Computed properties of InGaAl4P6 (Cm)

This crystal was derived from GaAl2As3 (Imm2; itself made from AlAs by substitution) by replacing As by P, then replacing 50% of the Ga by In in an ordered pattern.

The geometry is from PBEsol (VASP, 450 eV cutoff) under symmetry constraints. Single-point runs followed with the hybrid HSE06@PBE (GPAW). Values from the machine-learned potential PET-OMAD-S follow a separate relaxation.

Computing times, on virtual CPUs of a shared server
Method | k-points | One run
PBEsol (VASP) | 4×5×5 | not given
r2SCAN (GPAW) | 4×5×5 | 5.9 min on 4 CPUs
HSE06@PBE (GPAW) | 3×3×3 | 2.7 min on 2 CPUs
PET-OMAD-S | n/a | under 1 s on 1 CPU
One run is the wall time to compute the 12-atom cell from scratch, at fixed geometry with those k-points, plus any analysis of its bands, orbitals and charges, which differs between methods.

The HSE06@PBE k-mesh misses a band edge, which was reached by a step of 0.32 eV along the PBEsol bands. The formation energy's elemental references include orthorhombic P.

Monoclinic, Cm (No. 8), with a = 6.769 Å, b = 11.733 Å, c = 6.768 Å, β = 109.3°
Al 4b (0.500, 0.1658, 0.000), 4b (0.000, 0.1694, 0.500)
In 2a (0.000, 0, 0.000)
Ga 2a (0.501, 0, 0.500)
P 4b (0.368, 0.3237, 0.130), 4b (0.375, 0.1651, 0.627), 2a (0.393, 0, 0.132), 2a (0.870, 0, 0.606)

Method | Band gap (eV) | Formation energy (eV/atom) | Volume per atom (Å³) | Bulk modulus (GPa)
PBEsol | 1.45 | −0.478 | 21.14 | n/a
HSE06@PBE | 2.27 | n/a | n/a | n/a
PET-OMAD-S | n/a | −0.473 | 21.14 | 79

In PBEsol the gap is indirect; the valence edge is mainly P p; the conduction edge is mainly P s and Al p.

At 0 K, PET-OMAD-S finds no imaginary vibration at the zone centre. Its PBEsol energy of mixing from GaAl2P3 and InAl2P3 in the Imm2 structure is +4 meV/atom.